Relaxed structures: BaAu2GaAl

Films of BaAu2GaAl with (100) faces were cut to different thicknesses. Each has the bulk's composition, and bare surfaces. Indices refer to the conventional cell of the ordered crystal (P4/nmm). The in-plane lattice was held at the bulk's, and all atoms relaxed.

BaAu2GaAl (P4/nmm), relaxed in PBEsol:
{"group": "P4/nmm", "origin": 2, "cell": {"a": 4.614, "c": 10.385}, "sites": [["Al", "2c", 0.25, 0.25, 0.1191], ["Au", "2a", 0.25, 0.75, 0], ["Au", "2c", 0.25, 0.25, 0.3688], ["Ba", "2c", 0.25, 0.25, 0.7435], ["Ga", "2b", 0.25, 0.75, 0.5]]}

The (100) surface of BaAu2GaAl (P4/nmm), 4.6 Å film, relaxed in r2SCAN:
10
Lattice="4.6673 0 0 0 10.4548 0 0 0 15.3098" pbc="T T F"
Ba 2.334 2.596 6.275
Ga 0 5.434 6.387
Al 2.334 9.151 6.552
Au 0 10.184 6.689
Au 2.334 6.64 6.845
Au 0 3.814 8.465
Au 2.334 0.271 8.621
Al 0 1.304 8.758
Ga 2.334 5.021 8.923
Ba 0 7.858 9.035

The (100) surface of BaAu2GaAl (P4/nmm), 4.6 Å film, relaxed in PBEsol:
10
Lattice="4.6139 0 0 0 10.3836 0 0 0 15.3098" pbc="T T F"
Ba 2.307 2.568 6.338
Ga 0 5.402 6.385
Al 2.307 9.067 6.527
Au 0 10.126 6.712
Au 2.307 6.573 6.833
Au 0 3.811 8.477
Au 2.307 0.258 8.598
Al 0 1.316 8.783
Ga 2.307 4.982 8.925
Ba 0 7.816 8.972

The (100) surface of BaAu2GaAl (P4/nmm), 6.9 Å film, relaxed in r2SCAN:
15
Lattice="4.6673 0 0 0 10.4548 0 0 0 17.6196" pbc="T T F"
Ba 2.334 2.56 6.31
Al 2.334 9.297 6.426
Ga 0 5.294 6.634
Au 0 10.404 6.589
Au 2.334 6.677 6.747
Au 2.334 0.096 8.81
Al 0 1.251 8.81
Au 0 3.751 8.81
Ga 2.334 4.98 8.81
Ba 0 7.903 8.81
Au 2.334 6.677 10.872
Ga 0 5.294 10.985
Au 0 10.404 11.03
Al 2.334 9.297 11.193
Ba 2.334 2.56 11.309

The (100) surface of BaAu2GaAl (P4/nmm), 6.9 Å film, relaxed in PBEsol:
15
Lattice="4.6139 0 0 0 10.3836 0 0 0 17.6196" pbc="T T F"
Ba 2.307 2.544 6.361
Al 2.307 9.199 6.464
Ga 0 5.271 6.619
Au 2.307 6.61 6.732
Au 0 10.332 6.651
Au 2.307 0.091 8.81
Al 0 1.291 8.81
Au 0 3.768 8.81
Ga 2.307 4.966 8.81
Ba 0 7.826 8.81
Au 2.307 6.61 10.888
Ga 0 5.271 11.001
Au 0 10.332 10.968
Al 2.307 9.199 11.156
Ba 2.307 2.544 11.259

The (100) surface of BaAu2GaAl (P4/nmm), 9.2 Å film, relaxed in r2SCAN:
20
Lattice="4.6673 0 0 0 10.4548 0 0 0 19.9293" pbc="T T F"
Ba 2.334 2.622 6.362
Al 2.334 9.299 6.386
Ga 0 5.321 6.578
Au 0 10.401 6.555
Au 2.334 6.695 6.679
Au 2.334 0.011 8.803
Al 0 1.231 8.787
Au 0 3.807 8.778
Ba 0 7.868 8.799
Ga 2.334 5.159 8.873
Ba 2.334 2.587 11.131
Ga 0 5.296 11.056
Al 2.334 9.224 11.142
Au 0 10.444 11.126
Au 2.334 6.648 11.151
Au 0 3.759 13.25
Au 2.334 0.054 13.375
Ga 2.334 5.134 13.351
Al 0 1.156 13.543
Ba 0 7.833 13.567

The (100) surface of BaAu2GaAl (P4/nmm), 9.2 Å film, relaxed in PBEsol:
20
Lattice="4.6139 0 0 0 10.3836 0 0 0 19.9293" pbc="T T F"
Ba 2.307 2.586 6.44
Al 2.307 9.195 6.409
Ga 0 5.281 6.593
Au 0 10.322 6.618
Au 2.307 6.616 6.684
Au 2.307 0.01 8.793
Al 0 1.239 8.835
Au 0 3.789 8.797
Ba 0 7.807 8.792
Ga 2.307 5.12 8.887
Ga 0 5.263 11.042
Ba 2.307 2.577 11.137
Au 2.307 6.594 11.132
Al 2.307 9.144 11.095
Au 0 10.374 11.137
Au 0 3.768 13.246
Au 2.307 0.062 13.311
Ga 2.307 5.102 13.336
Al 0 1.188 13.52
Ba 0 7.798 13.49
